Relaxed structures: Zr2SiGe

The amount of Nb in Zr2SiGe was varied, by putting it in place of one Zr atom (next to 3 Ge and 4 Si) in cells of 32, 16 and 8 atoms. In each cell the atoms and the lattice relaxed.

Zr2SiGe (P21/m), relaxed in MS2 (VASP):
{"group": "P2_1/m", "cell": {"a": 5.339, "b": 3.839, "c": 7.04, "beta": 90.24}, "sites": [["Ge", "2e", 0.1533, 0.25, 0.4518], ["Si", "2e", 0.3635, 0.25, 0.9578], ["Zr", "2e", 0.1255, 0.75, 0.1697], ["Zr", "2e", 0.3691, 0.75, 0.6834]]}

Nb substituting for Zr (next to 3 Ge and 4 Si) in Zr2SiGe (P21/m), 6.25% Nb, relaxed in PBE (GPAW):
32
Lattice="-5.3413 0 -7.0542 5.363 0 -7.0706 -5.3521 -7.6885 0.0082" pbc="T T T"
Zr -1.957 -2.886 -11.894
Ge -4.509 -6.698 -10.963
Ge -6.163 -4.805 -10.243
Ge -0.809 -4.805 -10.248
Ge -0.814 -0.956 -10.247
Zr -3.355 -4.805 -9.287
Zr -3.37 -0.965 -9.282
Zr 1.982 -0.958 -9.29
Zr -6.017 -6.719 -8.242
Zr -0.649 -6.721 -8.241
Zr -6.017 -2.891 -8.242
Zr -0.649 -2.89 -8.241
Si -3.394 -6.722 -7.354
Si -3.394 -2.888 -7.354
Si -8.76 -6.715 -7.329
Si 1.944 -2.896 -7.346
Si -1.939 -0.959 -6.76
Si 3.413 -0.963 -6.768
Si -7.307 -4.805 -6.744
Si -1.893 -4.805 -6.745
Zr -4.674 -4.805 -5.859
Nb 0.69 -4.805 -5.912
Zr -4.679 -0.96 -5.863
Zr 0.673 -0.962 -5.872
Zr -7.32 -6.725 -4.823
Zr -1.958 -6.723 -4.836
Zr -1.958 -2.887 -4.836
Ge -4.516 -6.732 -3.868
Ge -4.516 -2.879 -3.868
Ge 0.832 -2.913 -3.909
Ge -0.825 -0.966 -3.184
Zr -3.38 -4.805 -2.216

Nb substituting for Zr (next to 3 Ge and 4 Si) in Zr2SiGe (P21/m), 12.5% Nb, relaxed in PBE (GPAW):
16
Lattice="-5.3322 3.841 -0.0016 5.3322 3.841 0.0016 -0.0021 -3.841 -7.0374" pbc="T T T"
Si -1.919 -0.96 -6.724
Si 3.367 -0.96 -6.739
Nb 0.662 -0.96 -5.893
Zr 0.655 2.881 -5.851
Zr -1.957 0.963 -4.824
Zr 3.375 0.958 -4.822
Ge 0.827 0.929 -3.893
Ge 0.827 4.832 -3.893
Ge -0.827 -0.96 -3.176
Ge -0.823 2.881 -3.174
Zr -3.365 2.881 -2.201
Zr 1.952 2.881 -2.223
Zr -0.663 0.961 -1.169
Zr -0.663 4.8 -1.169
Si -3.398 4.814 -0.275
Si 1.934 4.788 -0.273

Nb substituting for Zr (next to 3 Ge and 4 Si) in Zr2SiGe (P21/m), 25% Nb, relaxed in PBE (GPAW):
8
Lattice="0 -3.8235 0 -5.2968 0 -0.0204 -0.0271 0 -7.0076" pbc="T T T"
Si -1.961 -0.956 -6.706
Nb -4.673 -0.956 -5.884
Zr -1.945 -2.868 -4.818
Ge -4.487 -2.868 -3.919
Ge -0.822 -0.956 -3.17
Zr -3.358 -0.956 -2.198
Zr -0.664 -2.868 -1.157
Si -3.385 -2.868 -0.26

Nb substituting for Zr (next to 3 Ge and 4 Si) in Zr2SiGe (P21/m), 25% Nb, relaxed in MS2 (VASP):
8
Lattice="0 -3.8026 0 -5.2758 0 -0.0194 -0.0259 0 -6.9637" pbc="T T T"
Si -1.957 -0.951 -6.663
Nb -4.656 -0.951 -5.837
Zr -1.941 -2.852 -4.778
Ge -4.476 -2.852 -3.891
Ge -0.807 -0.951 -3.152
Zr -3.338 -0.951 -2.198
Zr -0.663 -2.852 -1.153
Si -3.367 -2.852 -0.261
